Computed properties of SrZn4Cu (Cmmm)

This crystal was built from SrCu5 (P6/mmm) by replacing 80% of the Cu by Zn in an ordered pattern.

Method
The geometry is from PBEsol (420 eV cutoff) under symmetry constraints. Values from the machine-learned potential PET-OMAD-S and r2SCAN follow a separate relaxation.

Computing times, on virtual CPUs of a shared Intel Xeon (Granite Rapids) server
Method | k-points | One run
PBEsol | 8×8×9 | 41 s on 1 CPU
r2SCAN | 8×8×9 | 2.4 min on 1 CPU
PET-OMAD-S | n/a | under 1 s on 1 CPU
One run is the wall time to compute the 6-atom cell from scratch, at fixed geometry with those k-points, plus any analysis of its bands, orbitals and charges, which differs between methods.

The density of states is a broadened average over interpolated bands, and can be 20% or more from the value at the Fermi level itself.

Structure
Orthorhombic, Cmmm (No. 65), with a = 5.477 Å, b = 9.126 Å, c = 4.150 Å
Cu 2c (0, 1/2, 1/2)
Zn 4i (0, 0.344, 0), 4f (1/4, 1/4, 1/2)
Sr 2a (0, 0, 0)

Stability
At 0 K, PBEsol finds no imaginary vibration at the zone centre.

Properties
Formation energy (eV/atom): PBEsol gives −0.187, PET-OMAD-S gives −0.200, r2SCAN gives −0.203
Volume per atom (Å³): PBEsol gives 17.29, PET-OMAD-S gives 17.24, r2SCAN gives 17.70
Bulk modulus (GPa): PET-OMAD-S gives 68
Density of states within 0.4 eV of E_F (states/eV per atom): PBEsol gives 0.44, r2SCAN gives 0.42

It has no band gap in PBEsol.